Relaxed structures: InGaPAs

The amount of Cd in InGaPAs was varied, by putting it in place of one In atom in cells of 32 and 16 atoms. In each cell the atoms and the lattice relaxed.

Cd substituting for In in InGaPAs (I212121), 12.5% Cd, relaxed in r2SCAN:
32
Lattice="0.0021 -8.1502 0 8.1829 -0.0021 0 -4.0904 -4.0741 11.5433" pbc="T T T"
P 8.085 -8.044 0.009
P 4.191 -0.109 0.009
Ga -0.008 -6.097 1.388
In 4.099 -6.108 1.415
Ga 4.102 -2.054 1.388
In -0.005 -2.043 1.415
As 1.934 -6.229 2.887
As 6.25 -6.017 2.878
As 6.027 -2.136 2.878
As 2.16 -1.923 2.887
Ga 2.048 -8.151 4.414
Cd 6.139 -8.152 4.416
In 2.047 -4.076 4.362
Ga 6.138 -4.077 4.381
P 0.113 -8.263 5.769
P 3.983 -8.039 5.769
P 4.198 -4.18 5.769
P -0.104 -3.971 5.769
Ga 0.019 -10.175 7.148
Ga 4.077 -6.126 7.148
In 4.086 -10.169 7.162
In 0.01 -6.132 7.162
As -1.932 -10.084 8.641
As -2.155 -6.216 8.641
As 1.942 -10.309 8.669
As 2.153 -5.992 8.669
In 2.048 -8.151 10.14
Ga -2.044 -8.15 10.136
In -2.045 -4.075 10.139
Ga 2.047 -4.076 10.182
P -3.973 -8.25 11.527
P -0.114 -8.049 11.527

Cd substituting for In in InGaPAs (I212121), 12.5% Cd, relaxed in PBE:
32
Lattice="0.0016 -8.2383 0 8.2719 -0.0016 0 -4.1351 -4.1184 11.6785" pbc="T T T"
P 8.177 -8.134 0.009
P 4.233 -0.106 0.009
Ga -0.01 -6.163 1.4
In 4.144 -6.173 1.43
In -0.007 -2.067 1.43
Ga 4.148 -2.076 1.4
As 1.956 -6.295 2.921
As 6.315 -6.091 2.916
As 6.094 -2.15 2.916
As 2.181 -1.944 2.921
In 2.069 -4.12 4.413
Ga 6.205 -4.12 4.434
Ga 2.07 -8.239 4.473
Cd 6.206 -8.24 4.474
P 0.107 -8.347 5.834
P 4.033 -8.13 5.834
P 4.24 -4.222 5.835
P -0.102 -4.017 5.835
Ga 0.018 -10.284 7.226
In 4.128 -10.28 7.244
In 0.011 -6.198 7.244
Ga 4.121 -6.193 7.226
As -1.955 -10.194 8.741
As -2.177 -6.281 8.741
As 1.964 -10.419 8.77
As 2.176 -6.058 8.77
Ga -2.066 -8.238 10.261
In 2.07 -8.239 10.259
In -2.067 -4.119 10.259
Ga 2.069 -4.12 10.307
P -4.021 -8.336 11.662
P -0.112 -8.14 11.662

Cd substituting for In in InGaPAs (I212121), 25% Cd, relaxed in r2SCAN:
16
Lattice="-0.0009 4.0561 5.7872 0.0009 -4.0561 5.7872 8.1864 -0.0019 0" pbc="T T T"
As 2.154 -1.907 2.893
As 1.939 1.906 2.893
Ga 2.047 0 4.432
Cd 6.14 -0.001 4.429
P 8.081 -3.953 5.785
P 0.112 -0.107 5.775
P 3.981 0.106 5.775
P 4.199 3.95 5.785
Ga 0 -2.005 7.171
In 4.101 -2.009 7.192
Ga 4.093 2.004 7.171
In 8.178 2.006 7.192
As 6.254 -1.936 8.667
As 6.025 1.933 8.667
In 2.047 0 10.167
Ga 6.14 -0.001 10.176

Cd substituting for In in InGaPAs (I212121), 25% Cd, relaxed in PBE:
16
Lattice="-0.001 4.0954 5.8623 0.001 -4.0954 5.8623 8.2725 -0.0019 0" pbc="T T T"
As 2.176 -1.926 2.931
As 1.96 1.925 2.931
Ga 2.068 0 4.498
Cd 6.204 -0.001 4.492
P 0.106 -0.104 5.847
P 4.03 0.103 5.847
P 8.17 -3.995 5.859
P 4.239 3.992 5.859
In 4.142 -2.027 7.284
Ga 8.272 -2.026 7.259
Ga 4.137 2.023 7.259
In 8.267 2.024 7.284
As 6.317 -1.961 8.78
As 6.092 1.958 8.78
In 2.068 0 10.299
Ga 6.204 -0.001 10.312
